Nb4Co3PtSi8 (I-42m)

This crystal was modelled from NbNiSi2 (P4/nmm) by replacing 25% of the Ni by Pt in an ordered pattern, then replacing Ni by Co.

How was it computed?
We optimised the atoms and lattice with plane-wave r2SCAN in VASP, keeping the symmetry. For comparison we relaxed it with PBEsol (GPAW) and the machine-learned potential PET-OMat-S.

Computing times, on virtual CPUs of a shared AMD EPYC server
Method | k-points | One run
r2SCAN (VASP) | 6×6×6 | not given
r2SCAN (GPAW) | 6×6×6 | 20 min on 8 CPUs
PBEsol (GPAW) | 6×6×6 | 5.7 min on 8 CPUs
PET-OMat-S | n/a | under 1 s on 1 CPU
One run is the wall time to compute the 16-atom cell from scratch, at fixed geometry with those k-points, plus any analysis of its bands, orbitals and charges, which differs between methods.

The properties listed below are for a state with no moment on Co. The density of states is a broadened average over interpolated bands, and can be 20% or more from the value at the Fermi level itself.

Where are the atoms?
The crystal is tetragonal (I-42m). Its primitive cell in POSCAR format:
Nb4Co3PtSi8
1.0
-3.606 3.606 0
-3.606 -3.606 0
3.606 0 8.647
Si Pt Co Nb
8 1 3 4
Direct
0.2499 0.2499 0.4998
0.7501 0.7501 0.5002
0.25 0.75 0.5
0.75 0.25 0.5
0.1778 0.1778 0.8332
0.6554 0.6554 0.8332
0.3446 0.8222 0.1668
0.8222 0.3446 0.1668
0 0 0
0.5 0.5 0
0 0.5 0
0.5 0 0
0.8855 0.8855 0.2706
0.385 0.385 0.2706
0.615 0.1145 0.7294
0.1145 0.615 0.7294

What does the calculation predict?
Formation energy (eV/atom): r2SCAN gives −0.513, PBEsol gives −0.612, PET-OMat-S gives −0.529
Volume per atom (Å³): r2SCAN gives 14.05, PBEsol gives 13.89, PET-OMat-S gives 14.32
Bulk modulus (GPa): PET-OMat-S gives 164
Density of states within 0.4 eV of E_F (states/eV per atom): r2SCAN gives 0.49, PBEsol gives 0.58

It has no band gap in r2SCAN, and the states at the Fermi level are mainly Nb d and Co d.

What is known of its stability?
At 0 K, PET-OMat-S finds no imaginary vibration in a supercell of 64 atoms.